Relaxed structures: Nb3MoS4Se4

One point defect at a time was put into Nb3MoS4Se4: Se vacancy (site 1 of 4); Se vacancy (site 2 of 4). The perfect cell has 24 atoms. Its lattice was held, and the atoms relaxed.

A neutral Se vacancy (site 1 of 4) in Nb3MoS4Se4 (Pm), 24-atom cell, relaxed in PBE+D3(BJ) (VASP):
23
Lattice="0 -6.6573 0 5.7753 -3.3286 0.0023 0.0049 3.3286 12.2518" pbc="T T T"
Se 1.89 -6.66 1.362
Se 1.89 -3.326 1.362
S 4.761 -8.322 1.459
S 4.761 -4.993 1.464
Nb 3.874 -6.656 3.043
Nb 0.848 -4.993 3.044
Nb 3.874 -3.33 3.043
Nb 0.848 -1.664 3.05
S 4.757 -4.993 4.63
S 4.752 -1.664 4.619
Se 1.89 -3.334 4.729
Se 1.89 0.005 4.729
Se 3.951 -6.662 7.59
Se 3.951 -3.324 7.59
Se 0.967 -1.664 7.567
Mo 4.857 -4.993 9.316
Nb 2.009 -3.267 9.295
Mo 4.807 -1.664 9.312
Nb 2.009 -0.061 9.295
S 1 1.664 10.532
S 3.908 -3.298 10.808
S 1.022 -1.664 10.824
S 3.908 -0.031 10.808

A neutral Se vacancy (site 2 of 4) in Nb3MoS4Se4 (Pm), 24-atom cell, relaxed in PBE+D3(BJ) (VASP):
23
Lattice="0 -6.6573 0 5.7753 -3.3286 0.0023 0.0049 3.3286 12.2518" pbc="T T T"
Se 1.993 -6.657 1.359
Se 1.995 -3.329 1.357
S 4.864 -8.318 1.461
S 4.864 -4.996 1.461
Nb 3.982 -6.657 3.045
Nb 0.954 -4.994 3.041
Nb 3.982 -3.329 3.039
Nb 0.954 -1.663 3.041
S 4.864 -4.989 4.622
S 4.864 -1.668 4.622
Se 1.994 -3.329 4.723
Se 1.999 0 4.729
Se 0.87 -4.96 7.57
Se 3.814 -3.329 7.603
Se 0.87 -1.698 7.57
Mo 4.796 -4.941 9.313
Nb 1.879 -3.329 9.327
Mo 4.796 -1.716 9.313
Nb 1.776 0 9.289
S 3.799 0 10.481
S 3.864 -3.329 10.816
S 0.858 -1.628 10.832
S 0.858 1.628 10.832
